Tb2YCo13C2 (P6/mmm)

The starting structure is that of Y3Co13B2 (P6/mmm), with the Y on one of its sites replaced by Tb, and B replaced by C.

VASP relaxed the atoms and the lattice in PBE, with PBE PAW potentials (C, Co, Y_sv, Tb_3), a 520 eV cutoff, Gaussian smearing of 0.1 eV and 6×6×3 k-points along the computed cell's own vectors. The spins are collinear and spin–orbit coupling is left out, so no moment has an orbital part. An atom's moment is the part within a sphere round it, so the atoms' moments needn't add up to the cell's. In a test, such moments on V to Ni lay typically 0.2 to 0.4 μB from measured ordered moments.

Computing times, on virtual CPUs of a shared Intel Xeon server
Method | k-points | Work | Runs | Total CPU time
PBE (VASP) | 6×6×3 | 1 cell of 18 atoms, relaxed | 4 | 3.9 h
A total includes any relaxation, mostly from another method's geometry, and further runs for band edges, spin states, other properties or references, whose cells and meshes can differ.

The 4f electrons of Tb are frozen in the core, as in Tb³⁺, so no computed moment includes theirs. By Hund's rules the free ion has 9 μB, from spin and orbit together, and a crystal's field can lower that. The PBE formation energy is against the pure elements, each relaxed by the same method, and has no fitted corrections. In a test on known compounds, such values lay typically 0.05 eV per atom from measured enthalpies, and over 0.18 in one case of ten. It doesn't show whether the crystal is stable against other compounds.

The crystal is hexagonal, P6/mmm (No. 191), with a = 4.982 Å, c = 10.589 Å. These and the sites are of the conventional cell, and the computed one has 18 atoms.

Element | Site | Position | Spin moment in PBE, without the 4f electrons of Tb (μB)
C | 2c | 1/3, 2/3, 0 | −0.01
Co | 6i | 0, 1/2, 0.1251 | 0.45
Co | 4h | 1/3, 2/3, 0.3163 | 1.57
Co | 3g | 0, 1/2, 1/2 | 1.52
Y | 1a | 0, 0, 0 | −0.12
Tb | 2e | 0, 0, 0.3193 | −0.25

Net spin moment of the 18-atom cell, without the 4f electrons of Tb: PBE gives 12.57 μB
Formation energy: PBE gives −0.141 eV/atom
Volume: PBE gives 12.64 Å³ per atom

In PBE the state given has parallel spins, and no gap or one of under 0.1 eV. Its spins started with sizes of 2.5 μB on Co. The crystal was first relaxed from a start with parallel spins, and two other patterns of signs were then tried at that geometry. Both ended with much the same moments as the first. An order that wasn't tried may lie lower. The relaxation kept the symmetry of the atoms and their starting spins. Any distortions of under 0.02 Å were then averaged out.